Orthorhombic Sn5Hg2Se3Te4 from first principles

Sn5Hg2Se3Te4 was derived from Pb5Zn2Se3Te4 (Imm2; itself made from PbTe by substitution) by replacing Pb by Sn, then replacing Zn by Hg.

Method
We optimised the atoms and lattice with plane-wave PBEsol in VASP, keeping the symmetry. For comparison we relaxed it with the machine-learned potential PET-OMAD-S.

Computing times, on virtual CPUs of a shared Intel Xeon server
Method | k-points | One run
PBEsol (VASP) | 7×7×7 | 3.3 min on 8 CPUs
r2SCAN (VASP) | 7×7×7 | 5.2 min on 16 CPUs
HSE06 (VASP) | 4×4×4 | 84 min on 16 CPUs
PET-OMAD-S | n/a | under 1 s on 1 CPU
One run is the wall time to compute the 14-atom cell from scratch, at fixed geometry with those k-points, plus any analysis of its bands, orbitals and charges, which differs between methods.

The density of states is a broadened average over interpolated bands, and can be 20% or more from the value at the Fermi level itself.

Structure
The crystal is orthorhombic (Imm2). Its primitive cell in POSCAR format:
Sn5Hg2Se3Te4
1.0
-4.2954 0 0
0 6.0099 0
2.1477 -3.005 -15.2094
Hg Se Te Sn
2 3 4 5
Direct
0.5746 0.0746 0.1493
0.1427 0.6427 0.2854
0.9996 0.9996 0.9992
0.2836 0.2836 0.5672
0.1473 0.1473 0.2946
0.8598 0.8598 0.7196
0.7129 0.7129 0.4257
0.5743 0.5743 0.1487
0.4264 0.4264 0.8527
0.8474 0.3474 0.6947
0.7075 0.2075 0.415
0.4376 0.9376 0.8752
0.2864 0.7864 0.5728
0.9999 0.4999 0.9998

Properties
Property | Method and value
Formation energy (eV/atom) | PBEsol gives −0.258, PET-OMAD-S gives −0.272
Volume per atom (Å³) | PBEsol gives 28.04, PET-OMAD-S gives 27.87
Density of states within 0.4 eV of E_F (states/eV per atom) | PBEsol gives 0.37

It has no band gap in PBEsol.

Stability
At 0 K, PET-OMAD-S finds it unstable, with imaginary vibration at the zone centre (down to 26i cm⁻¹).